Computed properties of C2N4O4Te3 (C2/c)

This crystal was derived from C2N4O4S3 (C2/c) by replacing S by Te.

How was it computed?
We optimised the atoms and lattice with plane-wave HSE06+D3 in VASP, keeping the symmetry. We then ran r2SCAN (our DFT code) and mBEEF (VASP) on the result. For comparison we relaxed it with r2SCAN+D3(BJ) (our DFT code).

Computing times, on virtual CPUs of a shared AMD EPYC server
Method | k-points | One run
HSE06+D3 (VASP) | 2×2×2 | not given
r2SCAN+D3(BJ) (our DFT code) | 5×5×5 | 2 min on 2 CPUs
r2SCAN (our DFT code) | 5×5×5 | 74 s on 2 CPUs
mBEEF (VASP) | 5×5×5 | not given
One run is the wall time to compute the 26-atom cell from scratch, at fixed geometry with those k-points, plus any analysis of its bands, orbitals and charges, which differs between methods. Semilocal runs correct the energies, forces and stresses of HSE06+D3 (VASP) for a coarse k-mesh, and a single run's time leaves them out.

Spin-orbit coupling is left out of the properties listed below, though the crystal holds Te. The formation energy's elemental references include diamond-cubic C. HSE06+D3 (VASP): In tests on layered crystals, this functional mostly had a layer's own lattice within 1%, but put the layers 2 to 3% too far apart. mBEEF is a meta-GGA that was fitted to molecules, solids and adsorption together. mBEEF typically makes a semiconductor's gap 0.5 eV too narrow. The HSE06+D3 k-mesh is coarse, which can put its gap about 0.05 eV off.

What does the calculation predict?
Property | HSE06+D3 | r2SCAN+D3(BJ) | r2SCAN | mBEEF
Band gap (eV) | 1.33 | 0.71 | 0.87 | 0.85
Formation energy (eV/atom) | n/a | 0.397 | n/a | n/a
Volume per atom (Å³) | 18.89 | 17.55 | n/a | n/a

rVV10 in our DFT code disagrees on the band gap, giving 0.33 eV.

What is known of its stability?
In r2SCAN+D3(BJ) it is unstable against its elements.

Where are the atoms?
data_C2N4O4Te3
_symmetry_space_group_name_H-M 'C2/c'
_symmetry_Int_Tables_number 15
_cell_length_a 14.357
_cell_length_b 9.143
_cell_length_c 9.196
_cell_angle_alpha 90
_cell_angle_beta 125.53
_cell_angle_gamma 90
loop_
_atom_site_label
_atom_site_fract_x
_atom_site_fract_y
_atom_site_fract_z
C1 0.0477 0.0526 0.75
N1 0.1146 0.2911 0.2664
N2 0.3947 0.3106 0.2259
O1 0.3503 0.2981 0.3076
O2 0.3855 0.2179 0.122
Te1 0.1563 0.0987 0.2472
Te2 0 0.4056 0.25